Crystal record: GaB6As (C2)

The starting structure is that of B3Si (Imma), with Si replaced by equal parts of Ga and As in one ordered arrangement.

Our DFT code relaxed the cell in r2SCAN, with our DFT code's soft PAW datasets, plane waves to 500 eV, Gaussian smearing of 0.1 eV. A copy was also relaxed with the machine-learned potential MACE-MPA-0.

Computing times, on virtual CPUs of a shared Intel Xeon (Granite Rapids) server
Method | k-points | One run
r2SCAN (our DFT code) | 6×4×4 | 2.8 min on 4 CPUs
r2SCAN (VASP) | 6×4×4 | not given
r2SCAN+SOC (our DFT code) | 6×4×4 | 13 min on 6 CPUs
MACE-MPA-0 | n/a | under 1 s on 1 CPU
One run is the wall time to compute the 32-atom cell from scratch, at fixed geometry with those k-points, plus any analysis of its bands, orbitals and charges, which differs between methods.

The density of states is a broadened average over interpolated bands, and can be 20% or more from the value at the Fermi level itself.

Monoclinic, C2 (No. 5), with a = 10.514 Å, b = 12.920 Å, c = 6.271 Å, β = 126.0°
B 4c (0.2482, 0.8200, 0.217), 4c (0.3655, 0.6433, 0.113), 4c (0.3507, 0.1404, 0.097), 4c (0.3616, 0.3567, 0.116), 4c (0.2460, 0.1777, 0.217), 4c (0.3507, 0.8599, 0.091), 4c (0.0745, 0.2545, 0.671), 4c (0.4245, 0.7515, 0.017), 4c (0.4244, 0.2481, 0.019), 4c (0.4247, 0.2444, 0.331), 4c (0.2547, 0.6826, 0.225), 4c (0.2537, 0.3147, 0.234)
Ga 4c (0.4644, 0.4977, 0.274), 4c (0.2206, 0.1069, 0.472)
As 4c (0.0224, 0.4951, 0.828), 4c (0.2616, 0.4066, 0.518)

Property | Method and value
Formation energy (eV/atom) | r2SCAN gives 0.004, MACE-MPA-0 gives 0.011
Volume per atom (Å³) | r2SCAN gives 10.76, MACE-MPA-0 gives 10.78
Bulk modulus (GPa) | MACE-MPA-0 gives 114
Density of states within 0.4 eV of E_F (states/eV per atom) | r2SCAN gives 0.12

It has no band gap in r2SCAN, and the states at the Fermi level are mainly Ga p, B p and As p.

At 0 K, MACE-MPA-0 finds no imaginary vibration in a supercell of 64 atoms.